TaNb5Mo6 (Immm)

The starting structure is a calculated one from the Alexandria database (agm006110883).

r2SCAN: meta-GGA DFT (our DFT code), gave the structure
HSE06: hybrid DFT (our DFT code), at the r2SCAN geometry
PBEsol: plane-wave DFT (our DFT code), relaxed for itself
MACE-MPA-0: machine-learned potential, relaxed for itself

Computing times, on virtual CPUs of a shared AMD EPYC server
Method | k-points | One run
r2SCAN (our DFT code) | 8×8×8 | 2.6 min on 1 CPU
r2SCAN (VASP) | 8×8×8 | not given
PBEsol (our DFT code) | 8×8×8 | 77 s on 1 CPU
r2SCAN (our DFT code, second run) | 8×8×8 | 1.7 min on 2 CPUs
HSE06 (our DFT code) | 8×8×8 | 52 s on 16 CPUs
MACE-MPA-0 | n/a | under 1 s on 1 CPU
One run is the wall time to compute the 12-atom cell from scratch, at fixed geometry with those k-points, plus any analysis of its bands, orbitals and charges, which differs between methods.

HSE06 tends to make a metal's bands too wide and its moments too large, so a GGA is often nearer to measurement. The density of states is a broadened average over interpolated bands, and can be 20% or more from the value at the Fermi level itself.

The crystal is orthorhombic, Immm (No. 71), with a = 4.550 Å, b = 6.433 Å, c = 13.660 Å. Its sites are Nb 2d (0, 1/2, 0), 4i (0, 0, 0.3332), 4j (1/2, 0, 0.1659); Mo 4h (0, 0.250, 1/2), 8l (0, 0.250, 0.1668); Ta 2a (0, 0, 0).

Property | r2SCAN | HSE06 | PBEsol | MACE-MPA-0
Formation energy (eV/atom) | −0.144 | n/a | −0.139 | −0.132
Volume per atom (Å³) | 16.66 | n/a | 16.30 | 16.92
Bulk modulus (GPa) | n/a | n/a | 236 | 257
Density of states within 0.4 eV of E_F (states/eV per atom) | 0.69 | 0.60 | 0.68 | n/a
Shear modulus (GPa) | n/a | n/a | 88 | 73
Debye temperature from elasticity (K) | n/a | n/a | 385 | 353
Highest phonon at Γ (cm⁻¹) | n/a | n/a | 256 | 245

It has no band gap in r2SCAN, and the states at the Fermi level are mainly Mo d and Nb d. It has none in HSE06 either.

At 0 K, PBEsol finds no imaginary vibration at the zone centre.